Relaxed structures: W2Mo2SeTe7

A uniaxial stress strained W2Mo2SeTe7 along [1-100]. Positive strain is tensile. The atoms and the rest of the lattice relaxed, so that the only stress is the imposed one.

W2Mo2SeTe7 (P3m1), relaxed in r2SCAN+rVV10 (VASP):
{"group": "P3m1", "cell": {"a": 3.515, "c": 28.165}, "sites": [["Mo", "1b", "1/3", "2/3", 0.1201], ["Mo", "1c", "2/3", "1/3", 0.8817], ["Se", "1b", "1/3", "2/3", 0.9378], ["Te", "1b", "1/3", "2/3", 0.3092], ["Te", "1b", "1/3", "2/3", 0.438], ["Te", "1b", "1/3", "2/3", 0.8171], ["Te", "1c", "2/3", "1/3", 0.0558], ["Te", "1c", "2/3", "1/3", 0.1842], ["Te", "1c", "2/3", "1/3", 0.5631], ["Te", "1c", "2/3", "1/3", 0.6918], ["W", "1b", "1/3", "2/3", 0.6275], ["W", "1c", "2/3", "1/3", 0.3737]]}

W2Mo2SeTe7 (P3m1), -1% uniaxial strain along [1-100], relaxed in r2SCAN+rVV10 (VASP):
{"group": "Cm", "cell": {"a": 6.028, "b": 3.522, "c": 28.227, "beta": 90.0}, "sites": [["Mo", "2a", 0.1666, 0.5, 0.8817], ["Mo", "2a", 0.3332, 0, 0.1202], ["Se", "2a", 0.3325, 0, 0.9378], ["Te", "2a", 0.1674, 0.5, 0.0559], ["Te", "2a", 0.1675, 0.5, 0.1844], ["Te", "2a", 0.1676, 0.5, 0.5629], ["Te", "2a", 0.1676, 0.5, 0.6918], ["Te", "2a", 0.3325, 0, 0.817], ["Te", "2a", 0.3325, 0, 0.3092], ["Te", "2a", 0.3325, 0, 0.438], ["W", "2a", 0.1668, 0.5, 0.3737], ["W", "2a", 0.3333, 0, 0.6274]]}

W2Mo2SeTe7 (P3m1), -1% uniaxial strain along [1-100], relaxed in rev-vdW-DF2 (VASP):
{"group": "Cm", "cell": {"a": 6.011, "b": 3.513, "c": 27.968, "beta": 90.0}, "sites": [["Mo", "2a", 0.1666, 0.5, 0.1184], ["Mo", "2a", 0.3332, 0, 0.8797], ["Se", "2a", 0.3324, 0, 0.0612], ["Te", "2a", 0.1675, 0.5, 0.9452], ["Te", "2a", 0.1675, 0.5, 0.8143], ["Te", "2a", 0.1676, 0.5, 0.4384], ["Te", "2a", 0.1676, 0.5, 0.3068], ["Te", "2a", 0.3324, 0, 0.1843], ["Te", "2a", 0.3325, 0, 0.5606], ["Te", "2a", 0.3325, 0, 0.6922], ["W", "2a", 0.1669, 0.5, 0.6264], ["W", "2a", 0.3332, 0, 0.3725]]}

W2Mo2SeTe7 (P3m1), +1% uniaxial strain along [1-100], relaxed in r2SCAN+rVV10 (VASP):
{"group": "Cm", "cell": {"a": 6.15, "b": 3.508, "c": 28.115, "beta": 90.0}, "sites": [["Mo", "2a", 0.1675, 0.5, 0.1201], ["Mo", "2a", 0.333, 0, 0.8817], ["Se", "2a", 0.1656, 0.5, 0.9377], ["Te", "2a", 0.1654, 0.5, 0.4379], ["Te", "2a", 0.1655, 0.5, 0.3094], ["Te", "2a", 0.1655, 0.5, 0.8172], ["Te", "2a", 0.334, 0, 0.5631], ["Te", "2a", 0.334, 0, 0.6916], ["Te", "2a", 0.3351, 0, 0.1842], ["Te", "2a", 0.3351, 0, 0.056], ["W", "2a", 0.1664, 0.5, 0.6274], ["W", "2a", 0.333, 0, 0.3737]]}

W2Mo2SeTe7 (P3m1), +1% uniaxial strain along [1-100], relaxed in rev-vdW-DF2 (VASP):
{"group": "Cm", "cell": {"a": 6.133, "b": 3.499, "c": 27.855, "beta": 90.0}, "sites": [["Mo", "2a", 0.1664, 0.5, 0.1203], ["Mo", "2a", 0.333, 0, 0.8816], ["Se", "2a", 0.1655, 0.5, 0.9387], ["Te", "2a", 0.1655, 0.5, 0.8158], ["Te", "2a", 0.1658, 0.5, 0.4393], ["Te", "2a", 0.1659, 0.5, 0.3079], ["Te", "2a", 0.334, 0, 0.0549], ["Te", "2a", 0.334, 0, 0.1856], ["Te", "2a", 0.3347, 0, 0.5618], ["Te", "2a", 0.3347, 0, 0.6931], ["W", "2a", 0.1671, 0.5, 0.6275], ["W", "2a", 0.3335, 0, 0.3736]]}

W2Mo2SeTe7 (P3m1), +2% uniaxial strain along [1-100], relaxed in r2SCAN+rVV10 (VASP):
{"group": "Cm", "cell": {"a": 6.211, "b": 3.502, "c": 28.054, "beta": 90.0}, "sites": [["Mo", "2a", 0.167, 0.5, 0.8798], ["Mo", "2a", 0.3328, 0, 0.1183], ["Se", "2a", 0.1648, 0.5, 0.0623], ["Te", "2a", 0.1646, 0.5, 0.5622], ["Te", "2a", 0.1646, 0.5, 0.6906], ["Te", "2a", 0.1647, 0.5, 0.1828], ["Te", "2a", 0.3353, 0, 0.3084], ["Te", "2a", 0.3353, 0, 0.4368], ["Te", "2a", 0.3354, 0, 0.8158], ["Te", "2a", 0.3354, 0, 0.9439], ["W", "2a", 0.1669, 0.5, 0.3726], ["W", "2a", 0.333, 0, 0.6263]]}

W2Mo2SeTe7 (P3m1), +2% uniaxial strain along [1-100], relaxed in rev-vdW-DF2 (VASP):
{"group": "Cm", "cell": {"a": 6.194, "b": 3.493, "c": 27.797, "beta": 90.0}, "sites": [["Mo", "2a", 0.1668, 0.5, 0.8797], ["Mo", "2a", 0.3329, 0, 0.1184], ["Se", "2a", 0.1646, 0.5, 0.0613], ["Te", "2a", 0.1646, 0.5, 0.1842], ["Te", "2a", 0.165, 0.5, 0.5608], ["Te", "2a", 0.165, 0.5, 0.692], ["Te", "2a", 0.3351, 0, 0.307], ["Te", "2a", 0.3352, 0, 0.4382], ["Te", "2a", 0.3353, 0, 0.8144], ["Te", "2a", 0.3353, 0, 0.945], ["W", "2a", 0.1666, 0.5, 0.3726], ["W", "2a", 0.3335, 0, 0.6264]]}

W2Mo2SeTe7 (P3m1), +2% uniaxial strain along [1-100], other dimensions held, relaxed in r2SCAN+rVV10 (VASP):
{"group": "Cm", "cell": {"a": 6.211, "b": 3.515, "c": 28.163, "beta": 90.0}, "sites": [["Mo", "2a", 0.1681, 0.5, 0.8797], ["Mo", "2a", 0.333, 0, 0.1183], ["Se", "2a", 0.1652, 0.5, 0.0626], ["Te", "2a", 0.1647, 0.5, 0.5624], ["Te", "2a", 0.1648, 0.5, 0.6902], ["Te", "2a", 0.1651, 0.5, 0.1826], ["Te", "2a", 0.334, 0, 0.4367], ["Te", "2a", 0.334, 0, 0.3089], ["Te", "2a", 0.3362, 0, 0.816], ["Te", "2a", 0.3362, 0, 0.9435], ["W", "2a", 0.1659, 0.5, 0.3727], ["W", "2a", 0.3328, 0, 0.6263]]}

W2Mo2SeTe7 (P3m1), +2% uniaxial strain along [1-100], other dimensions held, relaxed in rev-vdW-DF2 (VASP):
{"group": "Cm", "cell": {"a": 6.194, "b": 3.506, "c": 27.912, "beta": 90.0}, "sites": [["Mo", "2a", 0.1667, 0.5, 0.8797], ["Mo", "2a", 0.3329, 0, 0.1185], ["Se", "2a", 0.1649, 0.5, 0.0617], ["Te", "2a", 0.1648, 0.5, 0.1839], ["Te", "2a", 0.1652, 0.5, 0.5611], ["Te", "2a", 0.1652, 0.5, 0.6916], ["Te", "2a", 0.3349, 0, 0.9447], ["Te", "2a", 0.3349, 0, 0.8148], ["Te", "2a", 0.3351, 0, 0.4379], ["Te", "2a", 0.3351, 0, 0.3073], ["W", "2a", 0.1668, 0.5, 0.3726], ["W", "2a", 0.3334, 0, 0.6263]]}
